Relaxed structures: In2PAs

Films of In2PAs with (11-20) faces were cut to different thicknesses. Each has the bulk's composition, and bare surfaces. Indices refer to the conventional cell of the ordered crystal (R3m). On the cubic axes of the simpler crystal in which P and As aren't told apart, (11-20) is of the type {110}. The in-plane lattice was held at the bulk's, and all atoms relaxed.

The (11-20) surface of In2PAs (R3m), 4.2 Å film, relaxed in PBEsol:
16
Lattice="14.0325 0.0001 0 -1.275 7.2143 0 0 0 15.115" pbc="T T F"
As 10.952 3.322 6.157
As 7.086 5.197 6.151
P 0.759 1.523 6.33
P 3.272 6.999 6.325
In 13.335 3.369 7.236
In 9.477 5.207 7.223
In 3.09 1.603 7.276
In 5.611 7.049 7.265
In 6.248 3.442 7.85
In 2.452 5.21 7.839
In 10.115 1.6 7.892
In 12.697 6.976 7.879
P 3.91 3.391 8.79
P 0.121 5.13 8.785
As 7.724 1.59 8.965
As 10.315 6.929 8.958

The (11-20) surface of In2PAs (R3m), 6.3 Å film, relaxed in PBEsol:
24
Lattice="14.0325 0.0001 0 -1.275 7.2143 0 0 0 17.23" pbc="T T F"
As 10.877 3.11 6.191
As 6.954 4.905 6.194
P 0.673 1.351 6.326
P 3.136 6.756 6.328
In 9.469 5.213 6.836
In 3.103 1.612 6.912
In 13.373 3.416 6.893
In 5.581 7.017 6.858
In 0.184 0.226 8.615
As 7.732 1.563 8.615
In 10.348 2.088 8.615
P 3.892 3.355 8.615
In 6.422 3.873 8.615
P 0.111 5.145 8.615
In 2.644 5.623 8.615
As 10.323 6.958 8.615
In 3.103 1.612 10.318
In 13.373 3.416 10.337
In 9.469 5.213 10.394
In 5.581 7.017 10.372
P 0.673 1.351 10.904
P 3.136 6.756 10.902
As 10.877 3.11 11.04
As 6.954 4.905 11.036

The (11-20) surface of In2PAs (R3m), 8.5 Å film, relaxed in PBEsol:
32
Lattice="14.0325 0.0001 0 -1.275 7.2143 0 0 0 19.345" pbc="T T F"
As 10.899 3.129 6.137
As 6.96 4.921 6.134
P 0.678 1.362 6.336
P 3.128 6.763 6.331
In 9.442 5.144 6.946
In 13.344 3.365 7.041
In 5.555 6.953 6.976
In 3.075 1.562 7.067
In 10.28 1.95 8.421
In 6.375 3.756 8.437
In 0.127 0.12 8.494
In 2.606 5.535 8.507
As 7.692 1.49 8.688
P 3.867 3.303 8.702
P 0.09 5.089 8.706
As 10.289 6.879 8.69
P 0.727 1.482 10.639
P 3.229 6.91 10.643
As 10.927 3.272 10.655
As 7.055 5.097 10.657
In 3.244 1.928 10.838
In 7.012 0.149 10.908
In -0.51 3.727 10.851
In 9.643 5.557 10.924
In 2.438 5.169 12.278
In 12.706 6.972 12.304
In 10.08 1.537 12.399
In 6.192 3.346 12.369
P 3.765 3.156 13.014
P 0.04 4.969 13.009
As 7.597 1.314 13.211
As 10.261 6.736 13.208

The (11-20) surface of In2PAs (R3m), 10.6 Å film, relaxed in PBEsol:
40
Lattice="14.0325 0.0001 0 -1.275 7.2143 0 0 0 21.46" pbc="T T F"
As 10.882 3.074 6.159
As 6.932 4.858 6.151
P 0.653 1.319 6.372
P 3.095 6.712 6.363
In 9.429 5.11 6.886
In 5.536 6.913 6.919
In 3.058 1.532 7.045
In 13.331 3.342 7.017
In 10.283 1.948 8.487
In 6.369 3.749 8.498
In 0.134 0.124 8.579
As 7.689 1.481 8.587
In 2.605 5.535 8.587
As 10.294 6.875 8.587
P 3.859 3.295 8.656
P 0.089 5.087 8.66
In 6.991 0.112 10.73
P 0.716 1.438 10.73
In 3.245 1.91 10.73
As 10.914 3.222 10.73
In -0.516 3.704 10.73
As 7.013 5.034 10.73
In 9.608 5.514 10.73
P 3.194 6.856 10.73
P 3.859 3.295 12.804
P 0.089 5.087 12.8
In 0.134 0.124 12.881
As 7.689 1.481 12.873
In 2.605 5.535 12.873
As 10.294 6.875 12.873
In 10.283 1.948 12.973
In 6.369 3.749 12.962
In 3.058 1.532 14.415
In 13.331 3.342 14.443
In 5.536 6.913 14.541
In 9.429 5.11 14.574
P 0.653 1.319 15.088
P 3.095 6.712 15.097
As 10.882 3.074 15.301
As 6.932 4.858 15.309
